Tetragonal SnPb3SSe3 from first principles

SnPb3SSe3 was modelled from SnGe3SSe3 (I4mm; itself made from GeSe by substitution) by replacing Ge by Pb.

How was it computed?
VASP relaxed the cell in r2SCAN, with PBE PAW potentials (S, Se, Sn_d, Pb_d), a 500 eV cutoff, Gaussian smearing of 0.1 eV. That geometry also served for the hybrid HSE06 (VASP). A copy was also relaxed with PBEsol (GPAW).

Computing times, on virtual CPUs of a shared Intel Xeon server
Method | k-points | One run
r2SCAN (VASP) | 9×9×9 | not given
PBEsol (GPAW) | 9×9×9 | 3.3 min on 8 CPUs
TM (VASP) | 9×9×9 | not given
HSE06 (VASP) | 8×8×8 | not given
One run is the wall time to compute the 8-atom cell from scratch, at fixed geometry with those k-points, plus any analysis of its bands, orbitals and charges, which differs between methods. HSE06 (VASP) takes its exact exchange from every second k-point along each axis.

Spin-orbit coupling is left out of the properties listed below, though the crystal holds Pb. The formation energy's elemental references include the S8 molecule. Optical values are for the mean permittivity over polarisations, from direct transitions, broadened by 0.1 eV or more, and lack excitons, local fields and phonons. They have a k-mesh of their own (14×14×14), which can leave them a few per cent off. For HSE06 they come from the transitions of r2SCAN, all moved by the difference between the direct gaps, which can jump by a few tenths of an eV where that gap changes its k-point or its bands. The onset of absorption is not the band gap. In tests on known crystals, it was typically 23% too low in PBEsol and 8% too low in r2SCAN, but 9% too high with the hybrid HSE06.

Where are the atoms?
The crystal is tetragonal (I4mm). Its primitive cell in fractional coordinates:
a, b, c = 7.498, 7.498, 7.498 Å; α, β, γ = 132.02°, 132.02°, 70.2°
S 0.7354 0.7354 0
Pb 0.0027 0.0027 0
Pb 0.252 0.752 0.5
Pb 0.752 0.252 0.5
Se 0.2423 0.2423 0
Se 0.9997 0.4997 0.5
Se 0.4997 0.9997 0.5
Sn 0.5162 0.5162 0

Sn has 1 S at 2.69 and 4 Se at 3.06 Å.

What is known of its stability?
At 0 K, the machine-learned potential MACE-MPA-0 finds it unstable, with imaginary vibration at the zone centre (down to 29i cm⁻¹).

What does the calculation predict?
Property | r2SCAN | HSE06 | PBEsol
Band gap (eV) | 0.02 | 0.16 | 0.00
Formation energy (eV/atom) | −0.606 | n/a | −0.506
Volume per atom (Å³) | 28.50 | n/a | 27.22
Onset of strong absorption (10 per μm), in eV | 1.39 | 1.49 | n/a
Reflectance at 589 nm (%) | 47.9 | 46.7 | 57.4
Refractive index at 589 nm | 5.01 | 4.91 | 5.72

The r2SCAN gap is so narrow that the bands may be crossed or inverted. BLYP in the program VASP disagrees on the band gap, giving 0.55 eV.